Crystal record: PbZrS3 (R3m)

The starting structure is that of BaHfS3 (R3m), with Hf replaced by Zr and Ba replaced by Pb.

Method
VASP relaxed the cell in PBEsol, with PBE PAW potentials (S, Zr_sv, Pb_d), a 500 eV cutoff, Gaussian smearing of 0.02 eV. That geometry also served for G0W0@PBE (VASP) and PBEsol+SOC (our DFT code).

Computing times, on virtual CPUs of a shared Intel Xeon (Granite Rapids) server
Method | k-points | One run
PBEsol (VASP) | 5×5×5 | not given
PBEsol+SOC (our DFT code) | 5×5×5 | 39 s on 1 CPU
r2SCAN+SOC (our DFT code) | 5×5×5 | 78 s on 1 CPU
HSE06@PBE (GPAW) | 3×3×3 | not given
G0W0@PBE (VASP) | 2×2×2 | not given
One run is the wall time to compute the 5-atom cell from scratch, at fixed geometry with those k-points, plus any analysis of its bands, orbitals and charges, which differs between methods.

A machine-learned potential finds that this structure, once disturbed, distorts and gains at least 61 meV per atom. The G0W0@PBE gap is rough, as its k-mesh is coarse. The formation energy's elemental references include the S8 molecule.

Structure
The crystal is trigonal, R3m (No. 160, hexagonal axes), with a = 7.016 Å, c = 8.955 Å. Its sites are S 9b (0.5053, 0.0106, 0.039); Zr 3a (0, 0, 0.517); Pb 3a (0, 0, 0.924).

Properties
Property | Method and value
Band gap (eV) | PBEsol gives 0.61, G0W0@PBE gives 1.17, PBEsol+SOC gives 0.51
Formation energy (eV/atom) | PBEsol gives −1.040
Volume per atom (Å³) | PBEsol gives 25.45
Harmonic-mean electron mass (m_e) | PBEsol gives 0.526
Harmonic-mean hole mass (m_e) | PBEsol gives 0.75

In PBEsol the gap is indirect; the valence edge is mainly S p; the conduction edge is mainly Zr d. The hybrid HSE06@PBE in the program GPAW disagrees on the band gap, giving 1.65 eV.

Experiment
A sample of this composition has been made, with a cell that fits Pnma (quoted by Paar et al., 2000).

Stability
At 0 K, the machine-learned potential PET-OMat-S finds it unstable, with imaginary vibration in a supercell of 40 atoms (down to 85i cm⁻¹).